Computed properties of Hf3SnSe5Te3 (P3m1)

Hf3SnSe5Te3 was modelled from Hf3TiSe5Te3 (P3m1; itself made from HfSe2 by substitution) by replacing Ti by Sn.

The geometry is from r2SCAN+rVV10 (our DFT code, 500 eV cutoff) under symmetry constraints. Single-point runs followed with the hybrid HSE06 (our DFT code) and the hybrid HISS+SOC (our DFT code). Values from rVV10 (our DFT code) follow a separate relaxation.

Computing times, on virtual CPUs of a shared AMD EPYC server
Method | k-points | One run
r2SCAN+rVV10 (our DFT code) | 10×10×1 | 79 s on 2 CPUs
rVV10 (our DFT code) | 10×10×1 | 54 s on 1 CPU
MN15-L (VASP) | 10×10×1 | not given
MS2 (VASP) | 10×10×1 | not given
HISS+SOC (our DFT code) | 10×10×1 | 7.3 min on 16 CPUs
HSE06 (our DFT code) | 10×10×1 | 1.7 min on 8 CPUs
One run is the wall time to compute the 12-atom cell from scratch, at fixed geometry with those k-points, plus any analysis of its bands, orbitals and charges, which differs between methods.

HSE06 tends to make a metal's bands too wide and its moments too large, so a GGA is often nearer to measurement. HISS+SOC tends to make a metal's bands too wide and its moments too large, so a GGA is often nearer to measurement. HISS is a doubly range-separated hybrid on PBE, with exact exchange only at middle range. The density of states is a broadened average over interpolated bands, and can be 20% or more from the value at the Fermi level itself.

Property | Method and value
Formation energy (eV/atom) | r2SCAN+rVV10 gives −1.065, rVV10 gives −0.851
Volume per atom (Å³) | r2SCAN+rVV10 gives 27.62, rVV10 gives 28.30
Bulk modulus (GPa) | rVV10 gives 32
Density of states within 0.4 eV of E_F (states/eV per atom) | r2SCAN+rVV10 gives 0.19, HSE06 gives 0.14, rVV10 gives 0.29, HISS+SOC gives 0.12
Shear modulus (GPa) | rVV10 gives 16
Highest phonon at Γ (cm⁻¹) | r2SCAN+rVV10 gives 227, rVV10 gives 205

It has no band gap in r2SCAN+rVV10, and the states at the Fermi level are mainly Hf d and Te p. It has none in HISS+SOC or HSE06 either.

At 0 K, r2SCAN+rVV10 finds no imaginary vibration at the zone centre.

The crystal is trigonal (P3m1). Its primitive cell in extended XYZ format, in Å:
12
Lattice="3.8495 0 0 -1.9247 3.3338 0 0 0 25.8266" pbc="T T T"
Sn 0 0 12.885
Se 0 2.223 1.365
Se 1.925 1.111 11.306
Se 1.925 1.111 18.027
Se 1.925 1.111 24.158
Se 0 2.223 21.062
Te 1.925 1.111 4.572
Te 0 2.223 8.176
Te 0 2.223 14.726
Hf 0 0 25.672
Hf 0 0 6.377
Hf 0 0 19.547